Relaxed structures: In2GaAsSb2

Films of In2GaAsSb2 with (010) faces were cut to different thicknesses. Each has the bulk's composition, and bare surfaces. Indices refer to the conventional cell of the ordered crystal (Imm2). The in-plane lattice was held at the bulk's, and all atoms relaxed.

In2GaAsSb2 (Imm2), relaxed in r2SCAN (VASP):
{"group": "Imm2", "cell": {"a": 4.008, "b": 5.828, "c": 12.827}, "sites": [["As", "2b", 0, 0.5, 0.6781], ["Ga", "2a", 0, 0, 0.3153], ["In", "2a", 0, 0, 0.022], ["In", "2a", 0, 0, 0.6623], ["Sb", "2b", 0, 0.5, 0.3374], ["Sb", "2b", 0, 0.5, 0.9849]]}

In2GaAsSb2 (Imm2), relaxed in PBEsol (VASP):
{"group": "Imm2", "cell": {"a": 3.846, "b": 5.755, "c": 13.189}, "sites": [["As", "2b", 0, 0.5, 0.6795], ["Ga", "2a", 0, 0, 0.3142], ["In", "2a", 0, 0, 0.0243], ["In", "2a", 0, 0, 0.6614], ["Sb", "2b", 0, 0.5, 0.3399], ["Sb", "2b", 0, 0.5, 0.9807]]}

The (010) surface of In2GaAsSb2 (Imm2), 5.7 Å film, relaxed in r2SCAN (VASP):
12
Lattice="12.829 0 0 0 4.0072 0 0 0 15.8586" pbc="T T F"
Sb 8.467 0 5.952
Sb 0.252 0 6.066
As 4.035 0 6.457
In 10.749 2.004 6.663
In 6.21 2.004 6.867
Ga 2.36 2.004 7.141
Ga 8.775 0 8.718
In 12.624 0 8.991
In 4.334 0 9.195
As 10.45 2.004 9.402
Sb 6.666 2.004 9.793
Sb 2.052 2.004 9.907

The (010) surface of In2GaAsSb2 (Imm2), 5.7 Å film, relaxed in PBEsol (VASP):
12
Lattice="13.1858 0 0 0 3.8466 0 0 0 15.8586" pbc="T T F"
Sb 8.716 0 5.897
Sb 0.373 0 6.126
As 4.053 0 6.429
In 11.077 1.923 6.697
In 6.324 1.923 6.817
Ga 2.421 1.923 7.218
Ga 9.014 0 8.64
In 12.917 0 9.041
In 4.484 0 9.161
As 10.645 1.923 9.429
Sb 6.966 1.923 9.732
Sb 2.123 1.923 9.962

The (010) surface of In2GaAsSb2 (Imm2), 8.6 Å film, relaxed in r2SCAN (VASP):
18
Lattice="12.829 0 0 0 4.0072 0 0 0 18.7172" pbc="T T F"
Sb 0.184 0 6.309
As 4.004 0 6.322
In 5.993 2.004 6.456
Sb 8.455 0 6.597
Ga 2.327 2.004 6.567
In 10.743 2.004 6.561
In 4.418 0 9.359
Ga 8.94 0 9.359
In 12.737 0 9.359
Sb 2.23 2.004 9.359
Sb 6.621 2.004 9.359
As 10.689 2.004 9.359
Sb 8.455 0 12.12
Ga 2.327 2.004 12.15
In 10.743 2.004 12.156
In 5.993 2.004 12.261
Sb 0.184 0 12.408
As 4.004 0 12.395

The (010) surface of In2GaAsSb2 (Imm2), 8.6 Å film, relaxed in PBEsol (VASP):
18
Lattice="13.1858 0 0 0 3.8466 0 0 0 18.7172" pbc="T T F"
Sb 0.262 0 6.351
As 4.121 0 6.414
In 6.173 1.923 6.454
Sb 8.691 0 6.608
Ga 2.41 1.923 6.606
In 11.098 1.923 6.56
In 4.49 0 9.359
Ga 9.145 0 9.359
In 13.028 0 9.359
Sb 2.194 1.923 9.359
Sb 6.817 1.923 9.359
As 10.894 1.923 9.359
Sb 8.691 0 12.109
Ga 2.41 1.923 12.111
In 11.098 1.923 12.157
As 4.121 0 12.303
In 6.173 1.923 12.264
Sb 0.262 0 12.367

The (010) surface of In2GaAsSb2 (Imm2), 11.4 Å film, relaxed in r2SCAN (VASP):
24
Lattice="12.829 0 0 0 4.0072 0 0 0 21.5758" pbc="T T F"
Sb 0.208 0 6.205
Sb 8.436 0 6.439
As 4.055 0 6.504
In 10.748 2.004 6.531
In 6.072 2.004 6.57
Ga 2.335 2.004 6.752
In 12.64 0 9.112
Ga 8.891 0 9.176
In 4.336 0 9.31
As 10.596 2.004 9.262
Sb 6.53 2.004 9.514
Sb 2.128 2.004 9.595
Sb 8.543 0 11.98
Sb 0.116 0 12.062
As 4.181 0 12.314
In 10.75 2.004 12.265
Ga 2.477 2.004 12.4
In 6.225 2.004 12.463
Ga 8.749 0 14.824
In 4.333 0 15.045
In 12.486 0 15.005
Sb 2.021 2.004 15.137
As 10.47 2.004 15.072
Sb 6.623 2.004 15.371

The (010) surface of In2GaAsSb2 (Imm2), 11.4 Å film, relaxed in PBEsol (VASP):
24
Lattice="13.1858 0 0 0 3.8466 0 0 0 21.5758" pbc="T T F"
Sb 0.257 0 6.229
Sb 8.641 0 6.493
As 4.134 0 6.586
In 11.064 1.923 6.581
In 6.193 1.923 6.667
Ga 2.369 1.923 6.831
In 12.966 0 9.088
Ga 9.157 0 9.178
In 4.484 0 9.341
As 10.89 1.923 9.341
Sb 2.155 1.923 9.621
Sb 6.805 1.923 9.559
Sb 0.212 0 12.016
Sb 8.747 0 11.955
As 4.297 0 12.235
In 11.077 1.923 12.234
Ga 2.564 1.923 12.397
In 6.373 1.923 12.487
Ga 8.962 0 14.745
In 12.786 0 14.909
In 4.471 0 14.995
As 10.727 1.923 14.99
Sb 2.048 1.923 15.083
Sb 6.85 1.923 15.347
